Relaxed structures: Sr2SnO4

In Sr2SnO4, every Sn atom was replaced by Ti, Mn, Mo or Hf. Each began in the structure of Sr2SnO4, and the atoms and the lattice relaxed within its symmetry.

Sr2SnO4 (I4/mmm), unstable to distortion according to a learned potential, relaxed in PBEsol (VASP):
{"group": "I4/mmm", "cell": {"a": 4.063, "c": 12.555}, "sites": [["O", "4c", 0, 0.5, 0], ["O", "4e", 0, 0, 0.1644], ["Sn", "2a", 0, 0, 0], ["Sr", "4e", 0, 0, 0.354]]}

Sr2SnO4 (I4/mmm), unstable to distortion according to a learned potential, relaxed in SCAN (VASP):
{"group": "I4/mmm", "cell": {"a": 4.055, "c": 12.634}, "sites": [["O", "4c", 0, 0.5, 0], ["O", "4e", 0, 0, 0.1633], ["Sn", "2a", 0, 0, 0], ["Sr", "4e", 0, 0, 0.3538]]}

Sr2MnO4 (I4/mmm), spin-polarized, not the ground state, relaxed in PBEsol (VASP):
{"group": "I4/mmm", "cell": {"a": 3.782, "c": 12.378}, "sites": [["Mn", "2a", 0, 0, 0], ["O", "4c", 0, 0.5, 0], ["O", "4e", 0, 0, 0.1554], ["Sr", "4e", 0, 0, 0.3563]]}

Sr2MoO4 (I4/mmm), unstable to distortion according to a learned potential, relaxed in PBEsol (VASP):
{"group": "I4/mmm", "cell": {"a": 3.879, "c": 12.841}, "sites": [["Mo", "2a", 0, 0, 0], ["O", "4c", 0, 0.5, 0], ["O", "4e", 0, 0, 0.1635], ["Sr", "4e", 0, 0, 0.3511]]}

Sr2HfO4 (I4/mmm), unstable to distortion according to a learned potential, relaxed in PBEsol (VASP):
{"group": "I4/mmm", "cell": {"a": 4.07, "c": 12.668}, "sites": [["Hf", "2a", 0, 0, 0], ["O", "4c", 0, 0.5, 0], ["O", "4e", 0, 0, 0.1644], ["Sr", "4e", 0, 0, 0.3529]]}

Sr2HfO4 (I4/mmm), unstable to distortion according to a learned potential, relaxed in SCAN (VASP):
{"group": "I4/mmm", "cell": {"a": 4.065, "c": 12.743}, "sites": [["Hf", "2a", 0, 0, 0], ["O", "4c", 0, 0.5, 0], ["O", "4e", 0, 0, 0.1634], ["Sr", "4e", 0, 0, 0.3527]]}

Sr2MoO4 (I4/mmm), held on the lattice of Sr2SnO4, spin-polarized, relaxed in PBEsol (VASP):
{"group": "I4/mmm", "cell": {"a": 4.063, "c": 12.555}, "sites": [["Mo", "2a", 0, 0, 0], ["O", "4c", 0, 0.5, 0], ["O", "4e", 0, 0, 0.1624], ["Sr", "4e", 0, 0, 0.3557]]}
